Relaxed structures: LaAu

Hydrostatic pressure was applied to LaAu. The atoms and the lattice relaxed at each pressure.

LaAu (Cmcm), relaxed in WC (SIESTA):
{"group": "Cmcm", "cell": {"a": 3.958, "b": 11.339, "c": 4.684}, "sites": [["Au", "4c", 0, 0.4154, 0.75], ["La", "4c", 0, 0.1374, 0.75]]}

LaAu (Cmcm), at 0.5 GPa, relaxed in PBEsol (VASP):
{"group": "Cmcm", "cell": {"a": 3.929, "b": 11.334, "c": 4.742}, "sites": [["Au", "4c", 0, 0.4144, 0.75], ["La", "4c", 0, 0.1363, 0.75]]}

LaAu (Cmcm), at 0.5 GPa, relaxed in WC (SIESTA):
{"group": "Cmcm", "cell": {"a": 3.944, "b": 11.318, "c": 4.681}, "sites": [["Au", "4c", 0, 0.4153, 0.75], ["La", "4c", 0, 0.1375, 0.75]]}

LaAu (Cmcm), at 1 GPa, relaxed in PBEsol (VASP):
{"group": "Cmcm", "cell": {"a": 3.917, "b": 11.313, "c": 4.735}, "sites": [["Au", "4c", 0, 0.4144, 0.75], ["La", "4c", 0, 0.1365, 0.75]]}

LaAu (Cmcm), at 1 GPa, relaxed in WC (SIESTA):
{"group": "Cmcm", "cell": {"a": 3.931, "b": 11.299, "c": 4.677}, "sites": [["Au", "4c", 0, 0.4153, 0.75], ["La", "4c", 0, 0.1377, 0.75]]}

LaAu (Cmcm), at 2 GPa, relaxed in PBEsol (VASP):
{"group": "Cmcm", "cell": {"a": 3.892, "b": 11.274, "c": 4.721}, "sites": [["Au", "4c", 0, 0.4144, 0.75], ["La", "4c", 0, 0.1369, 0.75]]}

LaAu (Cmcm), at 2 GPa, relaxed in r2SCAN (VASP):
{"group": "Cmcm", "cell": {"a": 3.951, "b": 11.424, "c": 4.775}, "sites": [["Au", "4c", 0, 0.4125, 0.75], ["La", "4c", 0, 0.1355, 0.75]]}

LaAu (Cmcm), at 2 GPa, relaxed in WC (SIESTA):
{"group": "Cmcm", "cell": {"a": 3.907, "b": 11.262, "c": 4.671}, "sites": [["Au", "4c", 0, 0.4153, 0.75], ["La", "4c", 0, 0.138, 0.75]]}
